Ag4NBr (P-43m)

Ag4NBr was derived from H4NBr (P-43m) by replacing H by Ag.

Method
VASP relaxed the cell in PBEsol, with PBE PAW potentials (N, Br, Ag), a 520 eV cutoff, Gaussian smearing of 0.02 eV. That geometry also served for the hybrid HSE06 (PySCF). A copy was also relaxed with the machine-learned potential PET-OMat-S.

Computing times, on virtual CPUs of a shared server
Method | k-points | One run
PBEsol (VASP) | 4×4×4 | not given
HSE06 (PySCF) | 2×2×2 | 45 min on 1 CPU
PET-OMat-S | n/a | under 1 s on 1 CPU
One run is the wall time to compute the 6-atom cell from scratch, at fixed geometry with those k-points, plus any analysis of its bands, orbitals and charges, which differs between methods.

A machine-learned potential finds that this structure, once disturbed, distorts and gains at least 70 meV per atom. The formation energy's elemental references include the Br2 molecule.

Structure
The crystal is cubic (P-43m). Its primitive cell in extended XYZ format, in Å:
6
Lattice="5.1634 0 0 0 5.1634 0 0 0 5.1634" pbc="T T T"
Ag 1.156 1.156 4.007
Ag 1.156 4.007 1.156
Ag 4.007 1.156 1.156
Ag 4.007 4.007 4.007
N 0 0 0
Br 2.582 2.582 2.582

Properties
Property | PBEsol | HSE06 | PET-OMat-S
Band gap (eV) | 0.37 | 1.22 | n/a
Formation energy (eV/atom) | 0.542 | n/a | 0.467
Volume per atom (Å³) | 22.94 | n/a | 24.79
Harmonic-mean electron mass (m_e) | 0.236 | n/a | n/a
Highest TO phonon at Γ (cm⁻¹) | 588 | n/a | 537

In PBEsol the gap is nearly direct; the valence edge is mainly Ag d and N p. Local-orbital revPBE in the program SIESTA disagrees on the volume per atom, giving 26.81 Å³.

Stability
At 0 K, PBEsol finds almost no stiffness against one strain. In PBEsol it is unstable against its elements.